Relaxed structures: Ba2InPbP

The outermost plane of In on both faces of a (010) film of Ba2InPbP was replaced by Al, Ga or Tl. The film has 20 atoms in its cell. They relaxed, at the in-plane lattice that an earlier step gave it.

A (010) film of Ba2InPbP, about 10 Å thick (on the ordered crystal's own axes), relaxed in PBEsol:
20
Lattice="9.7775 0.0017 0 -2.2046 7.7229 0 0 0 20.1177" pbc="T T F"
Pb 1.969 4.76 6.255
Ba 3.457 1.287 6.536
In 4.942 4.595 6.546
P 6.022 6.831 6.69
Ba 8.984 1.94 6.86
Pb 5.916 2.667 8.686
Ba 8.085 5.873 8.772
P 1.457 1.093 8.883
In 2.14 3.569 8.966
Ba 3.935 6.777 8.994
Ba 3.638 0.948 11.124
In 5.433 4.156 11.151
P 6.116 6.631 11.235
Ba -0.512 1.851 11.346
Pb 1.657 5.057 11.431
Ba -1.411 5.785 13.257
P 1.551 0.894 13.428
In 2.631 3.129 13.572
Ba 4.116 6.437 13.582
Pb 5.604 2.965 13.862

A (010) film of Ba2InPbP, about 10 Å thick (on the ordered crystal's own axes), relaxed in r2SCAN:
20
Lattice="9.7775 0.0017 0 -2.2046 7.7229 0 0 0 20.1177" pbc="T T F"
Pb 1.909 4.835 6.223
Ba 3.444 1.249 6.5
In 4.909 4.581 6.485
P 6.073 6.763 6.565
Ba 8.927 1.941 6.713
Pb 5.925 2.653 8.654
Ba -1.618 5.856 8.719
P 1.382 1.146 8.848
In 1.977 3.626 8.938
Ba 4.008 6.744 8.998
Ba 3.565 0.981 11.12
In 5.596 4.099 11.18
P 6.191 6.579 11.27
Ba 9.19 1.868 11.398
Pb 1.648 5.071 11.463
Ba -1.354 5.784 13.405
P 1.5 0.962 13.553
In 2.664 3.143 13.632
Ba 4.129 6.476 13.618
Pb 5.663 2.89 13.895

A (010) film of Ba2InPbP, about 10 Å thick (on the ordered crystal's own axes), with Al for the outermost In, relaxed in PBEsol:
20
Lattice="9.7775 0.0017 0 -2.2046 7.7229 0 0 0 20.6071" pbc="T T F"
Pb 2.104 4.785 6.514
Ba 3.476 1.326 6.783
Al 4.915 4.661 6.989
P 5.963 6.697 6.953
Ba 8.959 1.848 7.093
Pb 5.899 2.724 8.881
Ba 8.097 5.849 9.021
P 1.441 1.083 9.113
In 2.083 3.579 9.2
Ba 3.916 6.797 9.281
Ba 3.656 0.927 11.326
In 5.489 4.145 11.407
P 6.132 6.642 11.494
Ba -0.524 1.876 11.586
Pb 1.674 5 11.726
Ba -1.386 5.876 13.514
Al 2.658 3.064 13.618
P 1.61 1.027 13.655
Ba 4.097 6.399 13.824
Pb 5.469 2.94 14.093

A (010) film of Ba2InPbP, about 10 Å thick (on the ordered crystal's own axes), with Al for the outermost In, relaxed in r2SCAN:
20
Lattice="9.7775 0.0017 0 -2.2046 7.7229 0 0 0 20.6071" pbc="T T F"
Pb 2.072 4.84 6.485
Ba 3.481 1.294 6.736
P 5.996 6.649 6.845
Al 4.908 4.658 6.935
Ba 8.926 1.863 6.957
Pb 5.913 2.723 8.85
Ba -1.62 5.838 8.975
P 1.39 1.128 9.071
In 1.961 3.628 9.173
Ba 3.974 6.782 9.286
Ba 3.599 0.943 11.321
In 5.612 4.097 11.434
P 6.183 6.597 11.536
Ba 9.193 1.886 11.632
Pb 1.66 5.002 11.757
Al 2.664 3.067 13.673
Ba -1.353 5.862 13.65
P 1.577 1.076 13.762
Ba 4.091 6.431 13.871
Pb 5.501 2.885 14.122

A (010) film of Ba2InPbP, about 10 Å thick (on the ordered crystal's own axes), with Ga for the outermost In, relaxed in PBEsol:
20
Lattice="9.7775 0.0017 0 -2.2046 7.7229 0 0 0 20.6071" pbc="T T F"
Pb 2.29 4.824 6.476
Ba 3.583 1.442 6.858
Ba 8.976 1.752 7.006
P 6.009 6.607 6.976
Ga 5.105 4.512 7.065
Pb 6.115 2.643 8.969
P 1.442 1.104 9.067
In 1.791 3.642 9.123
Ba -1.614 5.84 9.074
Ba 3.948 6.675 9.292
Ba 3.625 1.05 11.315
Ba 9.186 1.884 11.533
In 5.782 4.083 11.484
P 6.131 6.621 11.54
Pb 1.457 5.081 11.638
Ga 2.468 3.212 13.543
P 1.564 1.118 13.631
Ba -1.404 5.973 13.602
Ba 3.99 6.283 13.749
Pb 5.283 2.9 14.131

A (010) film of Ba2InPbP, about 10 Å thick (on the ordered crystal's own axes), with Ga for the outermost In, relaxed in r2SCAN:
20
Lattice="9.7775 0.0017 0 -2.2046 7.7229 0 0 0 20.6071" pbc="T T F"
Pb 2.126 4.857 6.466
Ba 3.525 1.391 6.767
P 6.016 6.608 6.832
Ba 8.937 1.81 6.928
Ga 4.982 4.592 6.954
Pb 6.002 2.691 8.892
Ba -1.599 5.838 8.984
P 1.395 1.131 9.066
In 1.82 3.647 9.154
Ba 3.976 6.707 9.268
Ba 3.597 1.018 11.339
In 5.753 4.077 11.453
P 6.178 6.594 11.542
Ba 9.172 1.886 11.623
Pb 1.571 5.033 11.715
Ga 2.591 3.133 13.653
Ba -1.364 5.915 13.679
P 1.556 1.116 13.775
Ba 4.048 6.333 13.84
Pb 5.447 2.867 14.141
